Relaxed structures: InGaAs2

In strained InGaAs2, one Ga atom in 7 was replaced by Si or Sn. All runs used one cell of 28 atoms, in which the atoms and the lattice normal to the strained plane relaxed.

InGaAs2 (R3m), under +0.8% of biaxial strain in the (0001) plane ({111} on the underlying cubic axes), relaxed in PBE (GPAW):
{"group": "R3m", "cell": {"a": 4.257, "c": 20.663}, "sites": [["As", "3a", 0, 0, 0.3794], ["As", "3a", 0, 0, 0.8706], ["Ga", "3a", 0, 0, 0.5001], ["In", "3a", 0, 0, 0.9999]]}

Si substituting for Ga in InGaAs2 (R3m), under +0.8% of biaxial strain in the (0001) plane ({111} on the underlying cubic axes), 1 in 7, relaxed in PBE (GPAW):
{"group": "R3", "cell": {"a": 11.262, "c": 20.646}, "sites": [["As", "3a", 0, 0, 0.0451], ["As", "3a", 0, 0, 0.5585], ["As", "9b", 0.0474, 0.8087, 0.7154], ["As", "9b", 0.05, 0.8131, 0.224], ["As", "9b", 0.1413, 0.4292, 0.0502], ["As", "9b", 0.1487, 0.4359, 0.5595], ["Ga", "9b", 0.0451, 0.8066, 0.5946], ["Ga", "9b", 0.1457, 0.4281, 0.9293], ["In", "3a", 0, 0, 0.4295], ["In", "9b", 0.0488, 0.8094, 0.0944], ["In", "9b", 0.145, 0.4317, 0.4289], ["Si", "3a", 0, 0, 0.9281]]}

Sn substituting for Ga in InGaAs2 (R3m), under +0.8% of biaxial strain in the (0001) plane ({111} on the underlying cubic axes), 1 in 7, relaxed in PBE (GPAW):
{"group": "R3", "cell": {"a": 11.262, "c": 20.859}, "sites": [["As", "3a", 0, 0, 0.0553], ["As", "3a", 0, 0, 0.5576], ["As", "9b", 0.0459, 0.8082, 0.2247], ["As", "9b", 0.0481, 0.8102, 0.716], ["As", "9b", 0.1313, 0.4131, 0.5561], ["As", "9b", 0.1441, 0.4295, 0.0483], ["Ga", "9b", 0.0427, 0.8093, 0.596], ["Ga", "9b", 0.1449, 0.4334, 0.9284], ["In", "3a", 0, 0, 0.429], ["In", "9b", 0.0488, 0.8065, 0.0965], ["In", "9b", 0.1419, 0.4267, 0.4276], ["Sn", "3a", 0, 0, 0.9275]]}
